Crystal record: RuCuAl6 (Cmmm)

RuCuAl6 was derived from AgCuAl6 (Cmmm; itself made from CuAl3 by substitution) by replacing Ag by Ru.

Structure relaxed by r2SCAN in our DFT code. Also run on that structure: the hybrid HSE06 (our DFT code). Relaxed separately: PBEsol (our DFT code) and the machine-learned potential PET-OMAD-S.

Computing times, on virtual CPUs of a shared AMD EPYC server
Method | k-points | One run
r2SCAN (our DFT code) | 7×7×13 | 58 s on 1 CPU
PBEsol (our DFT code) | 7×7×13 | 41 s on 1 CPU
TASK (VASP) | 7×7×13 | not given
rSCAN (GPAW) | 7×7×13 | not given
HSE06 (our DFT code) | 6×6×11 | 74 s on 4 CPUs
PET-OMAD-S | n/a | under 1 s on 1 CPU
One run is the wall time to compute the 8-atom cell from scratch, at fixed geometry with those k-points, plus any analysis of its bands, orbitals and charges, which differs between methods.

The resistivity is only the part that phonons cause in a perfect, ordered crystal, by the Boltzmann equation with harmonic phonons and no thermal expansion. In tests, half of 74 compounds measured 1.1 to 2 times r2SCAN's value, or 1.2 to 2.1 times PBEsol's, in part from their defects. A quarter measured more, carbides often several times as much, and a few about a third less than was computed. The mean over directions is the inverse of the mean conductivity, and is near a polycrystal's value. HSE06 tends to make a metal's bands too wide and its moments too large, so a GGA is often nearer to measurement. The density of states is a broadened average over interpolated bands, and can be 20% or more from the value at the Fermi level itself.

Property | r2SCAN | HSE06 | PBEsol | PET-OMAD-S
Formation energy (eV/atom) | −0.228 | n/a | −0.212 | −0.215
Volume per atom (Å³) | 14.84 | n/a | 14.91 | 14.76
Resistivity from phonons at 300 K (mean over directions), in μΩ cm | 14.41 | n/a | 15.73 | n/a
Bulk modulus (GPa) | n/a | n/a | 104 | 99
Density of states at E_F (states/eV per atom) | 0.36 | 0.28 | 0.39 | n/a
Highest phonon at Γ (cm⁻¹) | n/a | n/a | 382 | 374

It has no band gap in r2SCAN. It has none in HSE06 either.

At 0 K, r2SCAN finds no imaginary vibration in a supercell of 160 atoms.

The crystal is orthorhombic, Cmmm (No. 65), with a = 5.461 Å, b = 15.165 Å, c = 2.867 Å. Its sites are Al 4i (0, 0.2497, 0), 8q (0.255, 0.1087, 1/2); Cu 2a (0, 0, 0); Ru 2b (0, 1/2, 0).